Relaxed structures: RuNbO4

One point defect at a time was put into RuNbO4: Nb vacancy; Ru vacancy; Nb-on-Ru antisite. The perfect cell has 24 atoms. Its lattice was held, and the atoms relaxed.

RuNbO4 (R-3m), relaxed in r2SCAN (VASP):
{"group": "R-3m", "cell": {"a": 3.496, "c": 16.745}, "sites": [["Nb", "3a", 0, 0, 0], ["O", "6c", 0, 0, 0.125], ["O", "6c", 0, 0, 0.3743], ["Ru", "3b", 0, 0, 0.5]]}

RuNbO4 (R-3m), relaxed in PBEsol (Quantum ESPRESSO):
{"group": "R-3m", "cell": {"a": 3.443, "c": 16.919}, "sites": [["Nb", "3a", 0, 0, 0], ["O", "6c", 0, 0, 0.1254], ["O", "6c", 0, 0, 0.3762], ["Ru", "3b", 0, 0, 0.5]]}

A neutral Nb vacancy in RuNbO4 (R-3m), 24-atom cell, relaxed in r2SCAN (VASP):
{"group": "R32", "cell": {"a": 6.992, "c": 16.745}, "sites": [["Nb", "9e", 0, 0.5366, 0.5], ["O", "6c", 0, 0, 0.12], ["O", "6c", 0, 0, 0.3619], ["O", "18f", 0.0066, 0.5037, 0.628], ["O", "18f", 0.0295, 0.5121, 0.8778], ["Ru", "3a", 0, 0, 0], ["Ru", "9d", 0, 0.5007, 0]]}

A neutral Nb vacancy in RuNbO4 (R-3m), 24-atom cell, relaxed in PBEsol (Quantum ESPRESSO):
{"group": "R32", "cell": {"a": 6.886, "c": 16.919}, "sites": [["Nb", "9d", 0, 0.5338, 0], ["O", "6c", 0, 0, 0.1376], ["O", "6c", 0, 0, 0.3812], ["O", "18f", 0.0064, 0.5036, 0.1279], ["O", "18f", 0.0295, 0.5106, 0.379], ["Ru", "3b", 0, 0, 0.5], ["Ru", "9e", 0, 0.4999, 0.5]]}

A neutral Nb-on-Ru antisite in RuNbO4 (R-3m), 24-atom cell, relaxed in r2SCAN (VASP):
{"group": "R-3m", "cell": {"a": 6.992, "c": 16.745}, "sites": [["Nb", "3a", 0, 0, 0], ["Nb", "3b", 0, 0, 0.5], ["Nb", "9e", 0, 0.5, 0], ["O", "6c", 0, 0, 0.125], ["O", "6c", 0, 0, 0.372], ["O", "18h", 0.0009, 0.5005, 0.3738], ["O", "18h", 0.0028, 0.5014, 0.124], ["Ru", "9d", 0, 0.5, 0.5]]}

A neutral Nb-on-Ru antisite in RuNbO4 (R-3m), 24-atom cell, relaxed in PBEsol (Quantum ESPRESSO):
{"group": "R-3m", "cell": {"a": 6.886, "c": 16.919}, "sites": [["Nb", "3a", 0, 0, 0], ["Nb", "3b", 0, 0, 0.5], ["Nb", "9d", 0, 0.5, 0.5], ["O", "6c", 0, 0, 0.1259], ["O", "6c", 0, 0, 0.3749], ["O", "18h", 0, 0.5, 0.3755], ["O", "18h", 0.0017, 0.5008, 0.8754], ["Ru", "9e", 0, 0.5, 0]]}
